Relaxed structures: Cs2CuAuCl6

In Cs2CuAuCl6, a fraction x of the Cs atoms was replaced by Rb. Every composition used one cell of 10 atoms with 2 of these sites, and the atoms and the lattice relaxed.

Cs2CuAuCl6 (I4/mmm), relaxed in HSE06 (VASP):
{"group": "I4/mmm", "cell": {"a": 7.44, "c": 11.059}, "sites": [["Au", "2b", 0, 0, 0.5], ["Cl", "4e", 0, 0, 0.1938], ["Cl", "8h", 0.2195, 0.2195, 0.5], ["Cs", "4d", 0, 0.5, 0.25], ["Cu", "2a", 0, 0, 0]]}

Cs2CuAuCl6 (I4/mmm), relaxed in PBEsol (GPAW):
{"group": "I4/mmm", "cell": {"a": 7.096, "c": 10.694}, "sites": [["Au", "2b", 0, 0, 0.5], ["Cl", "4e", 0, 0, 0.2028], ["Cl", "8h", 0.2358, 0.2358, 0.5], ["Cs", "4d", 0, 0.5, 0.25], ["Cu", "2a", 0, 0, 0]]}

Cs2CuAuCl6 (I4/mmm), relaxed in PBEsol+D3(BJ) (SIESTA):
{"group": "I4/mmm", "cell": {"a": 6.977, "c": 10.329}, "sites": [["Au", "2b", 0, 0, 0.5], ["Cl", "4e", 0, 0, 0.2136], ["Cl", "8h", 0.2424, 0.2424, 0.5], ["Cs", "4d", 0, 0.5, 0.25], ["Cu", "2a", 0, 0, 0]]}

CsRbCuAuCl6 (I-4m2), relaxed in PBEsol (GPAW):
{"group": "I-4m2", "cell": {"a": 7.047, "c": 10.592}, "sites": [["Au", "2b", 0, 0, 0.5], ["Cl", "4e", 0, 0, 0.2055], ["Cl", "8g", 0.2375, 0.2375, 0.5], ["Cs", "2d", 0, 0.5, 0.75], ["Cu", "2a", 0, 0, 0], ["Rb", "2c", 0, 0.5, 0.25]]}

CsRbCuAuCl6 (I-4m2), relaxed in r2SCAN (VASP):
{"group": "I-4m2", "cell": {"a": 7.141, "c": 10.741}, "sites": [["Au", "2b", 0, 0, 0.5], ["Cl", "4e", 0, 0, 0.2023], ["Cl", "8g", 0.2334, 0.2334, 0.5], ["Cs", "2d", 0, 0.5, 0.75], ["Cu", "2a", 0, 0, 0], ["Rb", "2c", 0, 0.5, 0.25]]}

CsRbCuAuCl6 (I-4m2), relaxed in PBEsol+D3(BJ) (SIESTA):
{"group": "I-4m2", "cell": {"a": 6.939, "c": 10.257}, "sites": [["Au", "2b", 0, 0, 0.5], ["Cl", "4e", 0, 0, 0.2157], ["Cl", "8g", 0.2438, 0.2438, 0.5], ["Cs", "2d", 0, 0.5, 0.75], ["Cu", "2a", 0, 0, 0], ["Rb", "2c", 0, 0.5, 0.25]]}

Rb2CuAuCl6 (I4/mmm), relaxed in PBEsol (GPAW):
{"group": "I4/mmm", "cell": {"a": 6.994, "c": 10.488}, "sites": [["Au", "2b", 0, 0, 0.5], ["Cl", "4e", 0, 0, 0.2084], ["Cl", "8h", 0.2394, 0.2394, 0.5], ["Cu", "2a", 0, 0, 0], ["Rb", "4d", 0, 0.5, 0.25]]}
